Relaxed structures: NaAgS

Hydrostatic pressure was applied to NaAgS. The atoms and the lattice relaxed at each pressure.

NaAgS (Pnma), at 2 GPa, relaxed in PBE (GPAW) (doubtful):
{"group": "Pnma", "cell": {"a": 7.035, "b": 4.103, "c": 7.862}, "sites": [["Ag", "4c", 0.1392, 0.75, 0.0585], ["Na", "4c", 0.0316, 0.75, 0.6726], ["S", "4c", 0.246, 0.25, 0.8717]]}

NaAgS (Pnma), at 2 GPa, relaxed in LDA (SIESTA):
{"group": "Pnma", "cell": {"a": 6.827, "b": 3.998, "c": 7.681}, "sites": [["Ag", "4c", 0.1378, 0.75, 0.0581], ["Na", "4c", 0.0332, 0.75, 0.6734], ["S", "4c", 0.2473, 0.25, 0.8713]]}

NaAgS (Pnma), at 4 GPa, relaxed in PBE (GPAW):
{"group": "Pnma", "cell": {"a": 6.93, "b": 4.057, "c": 7.809}, "sites": [["Ag", "4c", 0.14, 0.75, 0.0584], ["Na", "4c", 0.0326, 0.75, 0.673], ["S", "4c", 0.2482, 0.25, 0.8714]]}

NaAgS (Pnma), at 4 GPa, relaxed in LDA (SIESTA):
{"group": "Pnma", "cell": {"a": 6.744, "b": 3.961, "c": 7.642}, "sites": [["Ag", "4c", 0.139, 0.75, 0.0579], ["Na", "4c", 0.0332, 0.75, 0.6734], ["S", "4c", 0.2487, 0.25, 0.8708]]}

NaAgS (Pnma), at 8 GPa, relaxed in PBE (GPAW):
{"group": "Pnma", "cell": {"a": 6.758, "b": 3.986, "c": 7.717}, "sites": [["Ag", "4c", 0.1416, 0.75, 0.0578], ["Na", "4c", 0.0345, 0.75, 0.6742], ["S", "4c", 0.2481, 0.75, 0.3706]]}

NaAgS (Pnma), at 8 GPa, relaxed in LDA (SIESTA):
{"group": "Pnma", "cell": {"a": 6.591, "b": 3.902, "c": 7.579}, "sites": [["Ag", "4c", 0.1406, 0.75, 0.0581], ["Na", "4c", 0.036, 0.75, 0.6751], ["S", "4c", 0.2465, 0.75, 0.3708]]}
